Relaxed structures: Ti2NbVSi8

The amount of Ge in Ti2NbVSi8 was varied, by putting it in place of one Si atom (site 1 of 8) in cells of 24 and 12 atoms. In each cell the atoms and the lattice relaxed.

Ge substituting for Si (site 1 of 8) in Ti2NbVSi8 (Pmm2), 6.25% Ge, relaxed in r2SCAN (VASP):
24
Lattice="-3.5064 3.571 0 -3.5064 -3.571 0 3.5064 0 13.5655" pbc="T T T"
Si -1.753 0 0.729
Ge -5.26 0 0.759
Ti -3.506 -1.785 1.399
Ti -3.506 1.785 1.399
Si -1.753 -1.786 3.37
Si -3.503 0 3.36
Si -0.003 0 3.36
Si -1.753 1.786 3.37
Nb -5.26 0 5.396
Nb -1.753 0 5.39
Si -3.506 -1.785 6.14
Si -3.506 1.785 6.14
Si -3.511 0 7.739
Si 0.005 0 7.739
V -1.753 -1.777 8.25
V -1.753 1.777 8.25
Si 0 -1.785 10.131
Si -1.753 0 10.106
Si 1.753 0 10.101
Si 0 1.785 10.131
Ti -3.506 0 12.072
Ti -0.001 0 12.072
Si -1.753 -1.804 12.691
Si -1.753 1.804 12.691

Ge substituting for Si (site 1 of 8) in Ti2NbVSi8 (Pmm2), 6.25% Ge, relaxed in PBE (VASP):
24
Lattice="-3.5263 3.5897 0 -3.5263 -3.5897 0 3.5263 0 13.5953" pbc="T T T"
Si -1.763 0 0.745
Ge -5.289 0 0.78
Ti -3.526 -1.795 1.401
Ti -3.526 1.795 1.401
Si -1.763 -1.794 3.378
Si -3.523 0 3.367
Si -0.004 0 3.367
Si -1.763 1.794 3.378
Nb -5.289 0 5.406
Nb -1.763 0 5.401
Si -3.526 -1.795 6.14
Si -3.526 1.795 6.14
Si -3.53 0 7.766
Si 0.004 0 7.766
V -1.763 -1.788 8.262
V -1.763 1.788 8.262
Si -1.763 0 10.128
Si 1.763 0 10.125
Si 0 -1.795 10.155
Si 0 1.795 10.155
Ti -3.525 0 12.103
Ti -0.001 0 12.103
Si -1.763 -1.814 12.708
Si -1.763 1.814 12.708

Ge substituting for Si (site 1 of 8) in Ti2NbVSi8 (Pmm2), 12.5% Ge, relaxed in r2SCAN (VASP):
12
Lattice="3.51 0 0 0 3.576 0 0 0 13.649" pbc="T T T"
Ge 1.755 0 0.752
Ti 0 1.788 1.449
Si 0 0 3.409
Si 1.755 1.788 3.419
Nb 1.755 0 5.446
Si 0 1.788 6.186
Si 0 0 7.783
V 1.755 1.788 8.288
Si 1.755 0 10.147
Si 0 1.788 10.174
Ti 0 0 12.112
Si 1.755 1.788 12.729

Ge substituting for Si (site 1 of 8) in Ti2NbVSi8 (Pmm2), 12.5% Ge, relaxed in PBE (VASP):
12
Lattice="3.5299 0 0 0 3.5971 0 0 0 13.6705" pbc="T T T"
Ge 1.765 0 0.772
Ti 0 1.799 1.447
Si 0 0 3.413
Si 1.765 1.799 3.424
Nb 1.765 0 5.453
Si 0 1.799 6.182
Si 0 0 7.806
V 1.765 1.799 8.297
Si 1.765 0 10.164
Si 0 1.799 10.194
Ti 0 0 12.138
Si 1.765 1.799 12.733
